Monoclinic CaMgCo3O8 from first principles

CaMgCo3O8 was built from Ca2Co3O8 (C2/m) by replacing 50% of the Ca by Mg in an ordered pattern.

Method
VASP relaxed the cell in r2SCAN, with PBE PAW potentials (O, Mg, Ca_sv, Co), a 520 eV cutoff, Gaussian smearing of 0.1 eV. That geometry also served for the hybrid HSE06 (VASP). A copy was also relaxed with PBEsol (VASP).

Computing times, on virtual CPUs of a shared AMD EPYC server
Method | k-points | One run
r2SCAN (VASP) | 6×6×7 | not given
r2SCAN (GPAW) | 6×6×7 | 35 min on 8 CPUs
PBEsol (VASP) | 6×6×7 | not given
HSE06 (VASP) | 4×4×4 | not given
One run is the wall time to compute the 13-atom cell from scratch, at fixed geometry with those k-points, plus any analysis of its bands, orbitals and charges, which differs between methods.

The spins were started parallel, and another order may lie lower.

Structure
Monoclinic, Cm (No. 8), with a = 10.403 Å, b = 5.677 Å, c = 4.836 Å, β = 109.2°
O 2a (0.0997, 0, 0.408), 2a (0.8998, 0, 0.595), 2a (0.3964, 0, 0.570), 2a (0.5996, 0, 0.459), 4b (0.1068, 0.213, 0.887), 4b (0.3979, 0.264, 0.097)
Mg 2a (0.2737, 0, 0.836)
Ca 2a (0.7258, 0, 0.163)
Co 2a (0.9992, 0, 0.998), 4b (0.4981, 0.242, 0.502)

Stability
At 0 K, the machine-learned potential SevenNet-0 finds no imaginary vibration in a supercell of 26 atoms. Its r2SCAN energy of mixing from Ca2Co3O8 and Mg2Co3O8 in the C2/m structure is +22 meV/atom.

Properties
Property | Method and value
Band gap (eV) | r2SCAN gives 0.03, HSE06 gives 1.14, PBEsol gives 0.00
Formation energy (eV/atom) | r2SCAN gives −1.770, PBEsol gives −1.649
Spin moment per atom (μB) | r2SCAN gives 0.23, HSE06 gives 0.23, PBEsol gives 0.23
Volume per atom (Å³) | r2SCAN gives 10.37, PBEsol gives 10.27

The r2SCAN gap is so narrow that the bands may be crossed or inverted. PBEsol+DMFT in the program w2dynamics has no result, as it moved more charge than its fixed density allows.